Relaxed structures: BaGeP2

Films of BaGeP2 with (110) faces were cut to different thicknesses. Each has the bulk's composition, and bare surfaces. Indices refer to the conventional cell of the ordered crystal (I-42d). The in-plane lattice was held at the bulk's, and all atoms relaxed.

BaGeP2 (I-42d), relaxed in HSE06:
{"group": "I-42d", "cell": {"a": 7.188, "c": 8.012}, "sites": [["Ba", "4a", 0, 0, 0], ["Ge", "4b", 0, 0, 0.5], ["P", "8d", 0.1537, 0.75, 0.625]]}

The (110) surface of BaGeP2 (I-42d), 5.1 Å film, relaxed in HSE06:
8
Lattice="6.4723 0.0999 0 -1.611 6.2694 0 0 0 16.4799" pbc="T T F"
P -0.951 4.114 6.527
Ba 2.411 3.323 6.819
P 4.493 0.816 7.355
Ge -1.488 5.978 7.499
Ge 1.748 6.028 8.981
P 1.257 0.766 9.125
Ba -0.825 3.273 9.661
P 2.285 4.164 9.953

The (110) surface of BaGeP2 (I-42d), 5.1 Å film, relaxed in PBEsol:
8
Lattice="6.3902 0.0001 0 -1.6857 6.1639 0 0 0 16.4799" pbc="T T F"
P -1.001 4.001 6.549
Ba 2.295 3.206 6.834
P 4.441 0.764 7.304
Ge -1.539 5.897 7.491
Ge 1.656 5.897 8.989
P 1.246 0.764 9.176
Ba 5.49 3.206 9.646
P 2.194 4.001 9.931

The (110) surface of BaGeP2 (I-42d), 5.1 Å film, relaxed in r2SCAN:
8
Lattice="6.4786 0.0801 0 -1.6318 6.2703 0 0 0 16.4799" pbc="T T F"
P -0.964 4.118 6.515
Ba 2.392 3.314 6.815
P 4.499 0.791 7.344
Ge -1.499 5.985 7.485
Ge 1.74 6.025 8.995
P 1.259 0.75 9.136
Ba -0.848 3.274 9.665
P 2.275 4.158 9.965

The (110) surface of BaGeP2 (I-42d), 10.2 Å film, relaxed in HSE06:
16
Lattice="6.4723 0.0999 0 -1.611 6.2694 0 0 0 21.5596" pbc="T T F"
P -1.01 4.204 6.308
Ba 2.406 3.48 6.765
P 4.295 0.62 7.488
Ge 4.842 6.02 7.488
P 1.126 0.567 9.193
Ba -0.748 3.088 9.398
Ge 3.373 0.064 9.568
P 2.729 4.25 9.902
P 3.535 1.116 11.658
Ge 2.567 3.198 11.992
Ba -1.553 6.222 12.162
P 0.321 3.702 12.367
Ge 5.648 2.885 14.072
P 3.489 3.755 14.071
Ba 3.212 0.345 14.795
P -0.205 1.07 15.251

The (110) surface of BaGeP2 (I-42d), 10.2 Å film, relaxed in PBEsol:
16
Lattice="6.3902 0.0001 0 -1.6857 6.1639 0 0 0 21.5596" pbc="T T F"
P -1.078 4.049 6.355
Ba 2.282 3.261 6.843
P 4.231 0.556 7.447
Ge 4.695 5.829 7.453
P 1.115 0.611 9.171
Ba -0.778 3.087 9.433
Ge 3.346 0.042 9.549
P 2.653 4.139 9.901
P 3.496 1.058 11.659
Ge 2.503 3.124 12.01
Ba 0.065 0.005 12.126
P 0.272 3.693 12.389
Ge 5.538 2.747 14.107
P 3.389 3.638 14.112
Ba 3.125 0.179 14.716
P -0.235 0.967 15.205

The (110) surface of BaGeP2 (I-42d), 10.2 Å film, relaxed in r2SCAN:
16
Lattice="6.4786 0.0801 0 -1.6318 6.2703 0 0 0 21.5596" pbc="T T F"
P -1.025 4.2 6.293
Ba 2.388 3.433 6.764
P 4.303 0.601 7.469
Ge 4.835 6.012 7.451
P 1.129 0.569 9.169
Ba -0.756 3.107 9.399
Ge 3.376 0.059 9.556
P 2.715 4.246 9.91
P 3.531 1.111 11.65
Ge 2.56 3.194 12.004
Ba -1.572 6.242 12.161
P 0.313 3.704 12.391
Ge 5.651 2.877 14.109
P 3.487 3.736 14.091
Ba 3.204 0.298 14.796
P -0.209 1.065 15.267

The (110) surface of BaGeP2 (I-42d), 15.2 Å film, relaxed in HSE06:
24
Lattice="6.4723 0.0999 0 -1.611 6.2694 0 0 0 26.6394" pbc="T T F"
P -1.051 4.123 6.36
Ba 2.349 3.408 6.807
P 4.262 0.581 7.435
Ge 4.803 5.981 7.467
P 1.1 0.615 9.12
Ge 3.338 0.083 9.521
Ba 5.664 3.197 9.487
P 2.647 4.26 9.94
P 3.577 1.194 11.56
Ge 2.506 3.215 12.038
Ba 0.096 0.028 12.092
P 0.272 3.669 12.548
P 3.508 3.719 14.091
Ba 3.332 0.078 14.547
Ge -0.73 3.165 14.602
P 0.341 1.144 15.08
P -0.589 4.21 16.7
Ge 0.102 0.033 17.118
Ba 2.428 3.147 17.152
P 4.336 0.664 17.519
P 1.026 0.531 19.204
Ge 1.566 5.931 19.173
Ba 5.585 3.458 19.832
P 2.185 4.173 20.279

The (110) surface of BaGeP2 (I-42d), 15.2 Å film, relaxed in PBEsol:
24
Lattice="6.3902 0.0001 0 -1.6857 6.1639 0 0 0 26.6394" pbc="T T F"
P 5.268 3.978 6.388
Ba 2.226 3.213 6.862
P 4.197 0.52 7.404
Ge 4.653 5.785 7.437
P 1.075 0.616 9.13
Ge 3.308 0.046 9.512
Ba -0.835 3.08 9.501
P 2.566 4.128 9.923
P 3.536 1.119 11.575
Ge 2.434 3.125 12.038
Ba 0.101 0.049 12.09
P 0.208 3.619 12.533
P 3.403 3.619 14.106
Ba 3.296 0.049 14.549
Ge -0.761 3.125 14.601
P 0.34 1.119 15.064
P -0.629 4.128 16.717
Ge 0.113 0.046 17.127
Ba 2.36 3.08 17.139
P 4.27 0.616 17.51
P 1.002 0.52 19.235
Ge 1.458 5.785 19.202
Ba 5.421 3.213 19.777
P 2.073 3.978 20.251

The (110) surface of BaGeP2 (I-42d), 15.2 Å film, relaxed in r2SCAN:
24
Lattice="6.4786 0.0801 0 -1.6318 6.2703 0 0 0 26.6394" pbc="T T F"
P -1.063 4.126 6.328
Ba 2.335 3.372 6.787
P 4.272 0.564 7.411
Ge 4.797 5.973 7.424
P 1.1 0.604 9.1
Ge 3.343 0.074 9.504
Ba 5.666 3.193 9.471
P 2.634 4.251 9.931
P 3.571 1.185 11.549
Ge 2.495 3.207 12.033
Ba 0.09 0.031 12.087
P 0.26 3.666 12.548
P 3.499 3.706 14.091
Ba 3.33 0.071 14.552
Ge -0.744 3.167 14.606
P 0.332 1.145 15.091
P -0.606 4.211 16.708
Ge 0.104 0.034 17.136
Ba 2.427 3.153 17.169
P 4.34 0.644 17.54
P 1.032 0.524 19.228
Ge 1.558 5.933 19.215
Ba 5.574 3.412 19.853
P 2.176 4.166 20.312

The (110) surface of BaGeP2 (I-42d), 20.3 Å film, relaxed in HSE06:
32
Lattice="6.4723 0.0999 0 -1.611 6.2694 0 0 0 31.7191" pbc="T T F"
P 5.398 4.22 6.35
Ba 2.328 3.403 6.8
P 4.24 0.573 7.446
Ge 4.781 5.971 7.47
P 1.078 0.593 9.13
Ge 3.317 0.066 9.532
Ba 5.641 3.176 9.472
P 2.632 4.243 9.931
P 3.545 1.162 11.582
Ge 2.486 3.195 12.024
Ba 0.076 0.015 12.105
P 0.25 3.641 12.511
P 3.491 3.736 14.068
Ba 3.304 0.093 14.609
Ge -0.742 3.18 14.571
P 0.288 1.15 15.102
P -0.518 4.285 16.617
Ge 0.063 0.045 17.148
Ba 2.499 3.227 17.11
P 4.297 0.601 17.651
P 1.056 0.507 19.209
Ba -0.73 3.15 19.615
Ge 3.292 0.06 19.695
P 2.74 4.297 20.137
P 3.438 1.108 21.788
Ge 2.511 3.2 22.187
Ba 4.835 6.311 22.247
P 0.273 3.727 22.589
Ge 5.587 2.836 24.249
P 3.434 3.707 24.273
Ba 3.134 0.268 24.919
P 6.203 1.085 25.369

The (110) surface of BaGeP2 (I-42d), 20.3 Å film, relaxed in PBEsol:
32
Lattice="6.3902 0.0001 0 -1.6857 6.1639 0 0 0 31.7191" pbc="T T F"
P 5.244 3.968 6.382
Ba 2.203 3.199 6.86
P 4.172 0.505 7.415
Ge 4.629 5.77 7.442
P 1.052 0.593 9.137
Ge 3.284 0.026 9.524
Ba 5.531 3.057 9.49
P 2.552 4.111 9.919
P 3.503 1.086 11.596
Ge 2.414 3.102 12.029
Ba 0.077 0.032 12.099
P 0.188 3.598 12.501
P 3.381 3.623 14.092
Ba 3.267 0.054 14.605
Ge -0.775 3.139 14.574
P 0.286 1.122 15.079
P -0.557 4.204 16.64
Ge 0.067 0.057 17.145
Ba 2.424 3.136 17.114
P 4.224 0.541 17.627
P 1.03 0.516 19.218
Ba -0.765 3.114 19.62
Ge 3.257 0.02 19.69
P 2.66 4.167 20.123
P 3.395 1.029 21.801
Ge 2.442 3.108 22.196
Ba 4.688 6.139 22.229
P 0.21 3.675 22.582
Ge 5.471 2.688 24.278
P 3.33 3.587 24.304
Ba 3.046 0.117 24.859
P 6.086 0.886 25.337

The (110) surface of BaGeP2 (I-42d), 20.3 Å film, relaxed in r2SCAN:
32
Lattice="6.4786 0.0801 0 -1.6318 6.2703 0 0 0 31.7191" pbc="T T F"
P 5.394 4.201 6.31
Ba 2.316 3.365 6.772
P 4.251 0.555 7.412
Ge 4.777 5.962 7.417
P 1.081 0.583 9.098
Ba 5.645 3.173 9.448
Ge 3.323 0.057 9.504
P 2.621 4.234 9.915
P 3.541 1.154 11.56
Ge 2.476 3.187 12.011
Ba 0.07 0.017 12.088
P 0.24 3.641 12.504
P 3.481 3.719 14.061
Ba 3.303 0.084 14.602
Ge -0.757 3.181 14.567
P 0.276 1.149 15.1
P -0.539 4.284 16.619
Ba 2.487 3.219 17.117
Ge 0.059 0.045 17.152
P 4.297 0.583 17.658
P 1.056 0.506 19.215
Ba -0.746 3.152 19.631
Ge 3.292 0.052 19.708
P 2.725 4.29 20.16
P 3.437 1.099 21.804
Ge 2.507 3.192 22.215
Ba 4.829 6.308 22.271
P 0.265 3.719 22.621
Ge 5.593 2.827 24.302
P 3.435 3.69 24.307
Ba 3.131 0.23 24.947
P 6.21 1.066 25.409
